Orthorhombic NbNiPt from first principles

This crystal was modelled from NbPt2 (Immm) by making a 1 + 1 superlattice of Pt and Ni (100) planes.

Method
r2SCAN: meta-GGA DFT (VASP), gave the structure
HSE06: hybrid DFT (VASP), at the r2SCAN geometry
SevenNet-0: machine-learned potential, relaxed for itself

Computing times, on virtual CPUs of a shared AMD EPYC server
Method | k-points | One run
r2SCAN (VASP) | 14×10×5 | not given
r2SCAN (GPAW) | 14×10×5 | 4.5 min on 8 CPUs
rMS-RPBEl (VASP) | 14×10×5 | not given
r2SCAN+rVV10 (VASP) | 14×10×5 | not given
HSE06 (VASP) | 14×10×6 | not given
SevenNet-0 | n/a | under 1 s on 1 CPU
One run is the wall time to compute the 6-atom cell from scratch, at fixed geometry with those k-points, plus any analysis of its bands, orbitals and charges, which differs between methods. HSE06 (VASP) takes its exact exchange from every second k-point along each axis.

The properties listed below are for a state with no moment on Ni. HSE06 tends to make a metal's bands too wide and its moments too large, so a GGA is often nearer to measurement. The density of states is a broadened average over interpolated bands, and can be 20% or more from the value at the Fermi level itself.

Structure
The crystal is orthorhombic (Pmmm). Its primitive cell in JSON:
{"lattice_angstrom": [[0.0, 0.0, -2.7853], [0.0, -3.7411, 0.0], [-8.3103, 0.0, 0.0]], "species": ["Nb", "Nb", "Ni", "Ni", "Pt", "Pt"], "fractional": [[0.0, 0.0, 0.0], [0.5, 0.5, 0.5], [0.0, 0.0, 0.6572], [0.0, 0.0, 0.3428], [0.5, 0.5, 0.1774], [0.5, 0.5, 0.8226]]}

Properties
Property | Method and value
Formation energy (eV/atom) | r2SCAN gives −0.518, SevenNet-0 gives −0.463
Volume per atom (Å³) | r2SCAN gives 14.43, SevenNet-0 gives 14.58
Bulk modulus (GPa) | SevenNet-0 gives 206
Density of states within 0.4 eV of E_F (states/eV per atom) | r2SCAN gives 0.67, HSE06 gives 0.48

It has no band gap in r2SCAN, and the states at the Fermi level are mainly Ni d and Nb d. It has none in HSE06 either.

Stability
At 0 K, SevenNet-0 finds no imaginary vibration in a supercell of 48 atoms.